Relaxed structures: CsSbS2

The amount of Cl in CsSbS2 was varied, by putting it in place of one S atom (6-fold site) in cells of 32 and 16 atoms. In each cell the atoms and the lattice relaxed.

CsSbS2 (P21/c), relaxed in PBE (VASP):
{"group": "P2_1/c", "cell": {"a": 7.955, "b": 9.91, "c": 7.212, "beta": 102.26}, "sites": [["Cs", "4e", 0.3513, 0.0702, 0.7121], ["S", "4e", 0.1858, 0.0686, 0.1926], ["S", "4e", 0.3036, 0.7459, 0.4543], ["Sb", "4e", 0.0955, 0.6631, 0.6425]]}

Cl substituting for S (6-fold site) in CsSbS2 (P21/c), 6.25% Cl, spin-polarized, relaxed in PBE (VASP):
32
Lattice="6.3687 0.0035 6.9944 0.0563 9.8671 -0.0459 -9.7543 -0.0862 7.2782" pbc="T T T"
Sb 0.699 8.561 0.75
S -2.252 5.56 2.276
Sb -1.439 3.324 2.647
Cl 2.363 7.512 3.182
S -3.357 2.409 3.945
Sb -0.634 6.493 4.661
S 0.192 4.211 4.819
Cs 1.602 0.571 4.895
Cs -6.446 0.646 5.161
Cs 3.865 5.619 5.562
Cs -4.281 5.471 5.696
S -2.755 9.1 5.716
Sb -2.201 1.532 6.207
S 0.783 7.365 6.701
S -7.164 7.438 6.785
S 3.75 2.287 7.306
S -4.179 2.318 7.506
Sb -1.16 8.107 8.049
S -0.628 0.55 8.536
S -8.259 0.79 8.54
Cs 0.776 4.11 8.497
Cs -7.283 4.356 8.784
Cs -4.803 9.083 9.13
Cs 2.996 9.076 9.14
S -3.704 5.479 9.337
Sb -3.036 3.212 9.741
S -0.004 7.179 10.271
S -5.011 2.376 11.078
Sb -1.994 6.517 11.609
S -1.482 4.209 12.122
S -4.056 9.211 12.903
Sb -3.923 1.791 13.352

Cl substituting for S (6-fold site) in CsSbS2 (P21/c), 12.5% Cl, spin-polarized, relaxed in PBE (VASP):
16
Lattice="-1.8049 -0.0808 7.1758 8.1765 0.1142 -0.2432 0.1428 9.86 -0.0824" pbc="T T T"
S 5.586 2.352 0.126
Sb 0.747 8.452 0.693
S 1.369 0.822 1.255
Cs 2.461 4.401 1.426
Cs 5.003 9.11 1.834
S 5.935 5.543 2.055
Sb 6.686 3.299 2.422
Cl 2.354 7.498 3.094
S 4.727 2.431 3.75
Sb -0.653 6.409 4.65
Cs 1.544 0.602 4.902
S 0.168 4.154 4.925
Cs 3.746 5.537 5.528
S 5.747 9.276 5.516
Sb 5.872 1.842 6.044
S 0.825 7.42 6.582
